Relaxed structures: Sc4AlN5

Films of Sc4AlN5 with (110) faces were cut to different thicknesses. Each has the bulk's composition, and bare surfaces. Indices refer to the conventional cell of the ordered crystal (I4/mmm). On the cubic axes of the simpler crystal in which Al and Sc aren't told apart, (110) is of the type {100}. The in-plane lattice was held at the bulk's, and all atoms relaxed.

The (110) surface of Sc4AlN5 (I4/mmm), 4.5 Å film, relaxed in PBE (VASP):
20
Lattice="11.2757 -0.0009 0 -0.8845 4.3787 0 0 0 15.2302" pbc="T T F"
Sc 2.072 0.418 6.508
N 4.312 0.871 6.549
N 8.813 1.78 6.529
N 1.578 2.598 6.529
N 6.079 3.507 6.549
Sc 8.32 3.959 6.508
N 0 0 6.562
Sc 6.538 1.321 6.552
Sc 3.853 3.057 6.552
Al -0.442 2.189 6.717
Al 0 0 8.513
N 2.021 0.408 8.701
Sc 4.295 0.868 8.679
N 6.521 1.317 8.681
Sc 8.762 1.77 8.723
N -0.442 2.189 8.668
Sc 1.629 2.608 8.723
N 3.87 3.06 8.681
Sc 6.096 3.51 8.679
N 8.37 3.97 8.701

The (110) surface of Sc4AlN5 (I4/mmm), 6.7 Å film, relaxed in PBE (VASP):
30
Lattice="11.2757 -0.0009 0 -0.8845 4.3787 0 0 0 17.4603" pbc="T T F"
Sc 2.062 0.417 6.53
N 4.328 0.874 6.506
Sc 6.52 1.317 6.523
N 8.831 1.784 6.51
N 1.56 2.594 6.51
Sc 3.871 3.061 6.523
N 6.063 3.503 6.506
Sc 8.329 3.961 6.53
N 0 0 6.737
Al -0.442 2.189 6.78
Al 0 0 8.73
N 2.109 0.426 8.73
Sc 4.3 0.869 8.73
N 6.523 1.318 8.73
Sc 8.712 1.76 8.73
N -0.442 2.189 8.73
Sc 1.68 2.618 8.73
N 3.868 3.06 8.73
Sc 6.091 3.509 8.73
N 8.282 3.952 8.73
N 0 0 10.723
Al -0.442 2.189 10.681
Sc 2.062 0.417 10.93
Sc 6.52 1.317 10.937
Sc 3.871 3.061 10.937
Sc 8.329 3.961 10.93
N 4.328 0.874 10.954
N 8.831 1.784 10.95
N 1.56 2.594 10.95
N 6.063 3.503 10.954

The (110) surface of Sc4AlN5 (I4/mmm), 8.9 Å film, relaxed in PBE (VASP):
40
Lattice="11.2757 -0.0009 0 -0.8845 4.3787 0 0 0 19.6905" pbc="T T F"
Sc 2.045 0.413 6.541
N 4.319 0.872 6.494
Sc 6.529 1.319 6.507
N 8.854 1.789 6.534
N 1.537 2.589 6.534
Sc 3.863 3.059 6.507
N 6.072 3.505 6.494
Sc 8.347 3.965 6.541
N 0 0 6.798
Al -0.442 2.189 6.843
N 2.105 0.425 8.734
Sc 4.313 0.871 8.698
N 6.511 1.315 8.687
N 3.88 3.063 8.687
Sc 6.079 3.507 8.698
N 8.286 3.953 8.734
Al 0 0 8.793
Sc 8.708 1.759 8.751
N -0.442 2.189 8.842
Sc 1.683 2.619 8.751
N 0 0 10.848
Sc 2.125 0.429 10.94
Al -0.442 2.189 10.898
Sc 8.266 3.948 10.94
N 4.323 0.873 11.003
Sc 6.521 1.317 10.993
N 8.729 1.763 10.957
N 1.663 2.615 10.957
Sc 3.87 3.06 10.993
N 6.069 3.505 11.003
Al 0 0 12.848
N -0.442 2.189 12.893
Sc 8.789 1.775 13.15
Sc 1.602 2.602 13.15
N 1.979 0.4 13.156
Sc 4.305 0.87 13.183
N 6.515 1.316 13.196
N 3.877 3.062 13.196
Sc 6.086 3.508 13.183
N 8.412 3.978 13.156
